Relaxed structures: SnGePbSi5

One point defect at a time was put into SnGePbSi5: Sn-on-Si antisite (site 3 of 3); Sn vacancy. The perfect cell has 32 atoms. Its lattice was held, and the atoms relaxed.

A neutral Sn-on-Si antisite (site 3 of 3) in SnGePbSi5 (Cm), 32-atom cell, relaxed in r2SCAN:
32
Lattice="-5.7418 5.7418 -5.7691 -5.7657 5.7657 5.8167 5.7944 5.8182 5.7929" pbc="T T T"
Si -4.35 4.351 -4.243
Si -2.974 5.678 -2.814
Si -5.746 8.627 -2.674
Si -4.357 7.113 -1.458
Sn -2.944 2.987 -0.065
Sn -2.938 8.745 -0.067
Ge -11.406 11.435 -0.021
Ge -5.647 11.453 -0.038
Sn 1.425 4.381 1.53
Si -4.363 4.362 1.55
Pb -7.126 7.17 1.562
Pb -1.383 7.19 1.565
Si -4.335 10.141 1.56
Pb -7.111 12.918 1.601
Pb -1.364 12.932 1.562
Si -2.959 5.666 2.98
Si -5.654 8.752 2.992
Si 0.14 8.766 2.98
Si -2.946 11.46 2.992
Si 2.921 5.811 3.095
Si -1.408 4.376 4.322
Si -4.361 7.132 4.254
Si 1.43 7.215 4.323
Si -7.16 10.149 4.259
Si -1.325 10.167 4.254
Si -4.343 12.966 4.259
Sn -2.847 8.653 5.607
Ge -5.755 11.561 5.621
Ge 0.113 11.47 5.748
Sn -2.946 14.516 5.752
Si 0.104 8.805 8.772
Si -1.33 10.187 10.128

A neutral Sn-on-Si antisite (site 3 of 3) in SnGePbSi5 (Cm), 32-atom cell, relaxed in PBEsol:
32
Lattice="-5.7179 5.7179 -5.7505 -5.7459 5.7459 5.8066 5.781 5.8091 5.7786" pbc="T T T"
Si -4.331 4.331 -4.225
Si -2.962 5.655 -2.802
Si -5.719 8.596 -2.659
Si -4.337 7.081 -1.45
Sn -2.938 2.982 -0.073
Sn -2.929 8.724 -0.074
Ge -11.36 11.39 -0.011
Ge -5.621 11.416 -0.03
Sn 1.426 4.369 1.532
Si -4.345 4.345 1.554
Pb -7.1 7.147 1.566
Pb -1.378 7.173 1.572
Si -4.313 10.108 1.568
Pb -7.083 12.878 1.611
Pb -1.352 12.895 1.566
Si -2.947 5.643 2.978
Si -5.626 8.724 2.993
Si 0.152 8.742 2.978
Si -2.929 11.421 2.993
Si 2.917 5.796 3.091
Si -4.348 7.102 4.243
Si -1.307 10.143 4.243
Si -1.397 4.367 4.314
Si 1.428 7.192 4.314
Si -7.126 10.115 4.251
Si -4.319 12.921 4.251
Sn -2.836 8.631 5.582
Ge -5.733 11.528 5.615
Ge 0.123 11.437 5.74
Sn -2.933 14.479 5.734
Si 0.112 8.785 8.755
Si -1.314 10.16 10.107

A neutral Sn vacancy in SnGePbSi5 (Cm), 32-atom cell, relaxed in r2SCAN:
31
Lattice="-5.7418 5.7418 -5.7691 -5.7657 5.7657 5.8167 5.7944 5.8182 5.7929" pbc="T T T"
Si -4.315 4.347 -4.217
Si -5.614 8.711 -2.743
Si -4.3 7.124 -1.506
Sn -2.915 2.964 -0.082
Sn -2.933 8.739 -0.025
Ge -11.385 11.39 -0.032
Si 1.578 4.229 1.589
Pb -7.088 7.121 1.623
Pb -1.308 7.114 1.584
Si -4.381 10.188 1.612
Pb -1.315 12.894 1.623
Si -8.643 11.582 2.862
Si -2.942 5.65 3.037
Si 2.837 5.678 3.026
Si 0.156 8.748 3.037
Si -5.558 8.717 3.108
Si -2.911 11.364 3.108
Si -7.09 10.185 4.249
Si -4.378 12.896 4.249
Si -1.358 4.383 4.324
Si 1.423 7.164 4.324
Si -4.184 7.13 4.46
Si -1.323 9.99 4.46
Ge 0.159 11.449 5.737
Sn -2.924 14.487 5.735
Ge -0.076 5.883 5.816
Ge -5.555 11.362 5.756
Pb -2.207 8.013 6.518
Si 1.435 10.145 7.369
Si -0.034 8.708 8.631
Si -1.341 10.13 10.079

A neutral Sn vacancy in SnGePbSi5 (Cm), 32-atom cell, relaxed in PBEsol:
31
Lattice="-5.7179 5.7179 -5.7505 -5.7459 5.7459 5.8066 5.781 5.8091 5.7786" pbc="T T T"
Si -4.292 4.335 -4.194
Si -5.585 8.688 -2.731
Si -4.274 7.093 -1.509
Sn -2.907 2.96 -0.087
Sn -2.921 8.716 -0.026
Ge -11.335 11.345 -0.035
Pb -7.056 7.09 1.63
Pb -1.294 7.089 1.59
Si -4.363 10.158 1.615
Pb -1.295 12.851 1.63
Si -8.582 11.558 2.843
Si -2.936 5.633 3.04
Si 2.825 5.663 3.02
Si 0.162 8.731 3.04
Si -5.529 8.688 3.109
Si -2.893 11.325 3.109
Si -7.063 10.156 4.236
Si -4.361 12.858 4.236
Si -1.344 4.379 4.323
Si 1.416 7.139 4.323
Si -4.153 7.129 4.464
Si -1.333 9.948 4.464
Ge -5.528 11.323 5.743
Ge 0.168 11.412 5.716
Sn -2.911 14.448 5.72
Ge -0.088 5.883 5.835
Pb -2.192 7.987 6.52
Si -4.164 9.959 7.378
Si 1.432 10.115 7.364
Si -0.045 8.659 8.593
Si -1.326 10.097 10.049
